Crystal record: RuAgPtNiAl4 (Pmmm)

This crystal was built from CoPt2NiAl4 (Pmmm; itself made from NiAl by substitution) by making a 1 + 1 superlattice of Pt and Ag (001) planes ({100} on the underlying tetragonal axes), then replacing Co by Ru.

Method
PBEsol: plane-wave DFT (VASP), gave the structure
HSE06: hybrid DFT (our DFT code), relaxed for itself
PET-OMat-S: machine-learned potential, relaxed for itself
HSE12s: hybrid DFT (our DFT code), relaxed for itself

Computing times, on virtual CPUs of a shared AMD EPYC server
Method | k-points | One run
PBEsol (VASP) | 14×7×7 | not given
r2SCAN (GPAW) | 14×7×7 | not given
rMS-RPBEl (VASP) | 14×7×7 | not given
HSE12s (our DFT code) | 11×6×6 | 70 s on 6 CPUs
HSE06 (our DFT code) | 11×6×6 | 81 s on 6 CPUs
PET-OMat-S | n/a | under 1 s on 1 CPU
PBEsol+DMFT (w2dynamics) | 12×6×6 | not given
One run is the wall time to compute the 8-atom cell from scratch, at fixed geometry with those k-points, plus any analysis of its bands, orbitals and charges, which differs between methods. DMFT's k-points and times are for primitive cells, which can have fewer atoms, and one run covers its bands and all the iterations of its loop.

The properties listed below are for a state with no moment on Ni. HSE06 tends to make a metal's bands too wide and its moments too large, so a GGA is often nearer to measurement. HSE12s tends to make a metal's bands too wide and its moments too large, so a GGA is often nearer to measurement. HSE12s is a refit of the screened hybrid HSE06, with more exact exchange of half the range. The density of states is a broadened average over interpolated bands, and can be 20% or more from the value at the Fermi level itself.

Structure
The crystal is orthorhombic (Pmmm). Its primitive cell in POSCAR format:
RuAgPtNiAl4
1.0
3.0546 0 0
0 5.9819 0
0 0 5.9712
Al Ru Ni Ag Pt
4 1 1 1 1
Direct
0.5 0.2693 0.7501
0.5 0.2693 0.2499
0.5 0.7307 0.7501
0.5 0.7307 0.2499
0 0.5 0.5
0 0.5 0
0 0 0
0 0 0.5

Properties
Property | Method and value
Formation energy (eV/atom) | PBEsol gives −0.623, HSE06 gives −0.725, PET-OMat-S gives −0.607
Volume per atom (Å³) | PBEsol gives 13.64, HSE06 gives 13.72, PET-OMat-S gives 14.03, HSE12s gives 13.64
Bulk modulus (GPa) | PET-OMat-S gives 159
Density of states at E_F (states/eV per atom) | PBEsol gives 0.30, HSE06 gives 0.21, HSE12s gives 0.21
Shear modulus (GPa) | PET-OMat-S gives 66
Debye temperature from elasticity (K) | PET-OMat-S gives 385
Highest phonon at Γ (cm⁻¹) | PET-OMat-S gives 395

It has no band gap in PBEsol. It has none in HSE12s or HSE06 either. Dynamical mean-field theory (PBEsol+DMFT in w2dynamics; U = 8.5 eV and J = 0.93 eV on Ni d; U = 4.7 eV and J = 0.62 eV on Ru d) describes the paramagnet at 600 K. Such results depend on U and J. The paramagnet is a Fermi liquid. It has a mass enhancement of 1.1 and no large unscreened d moment.

Stability
At 0 K, PBEsol in our DFT code finds no imaginary vibration at the zone centre.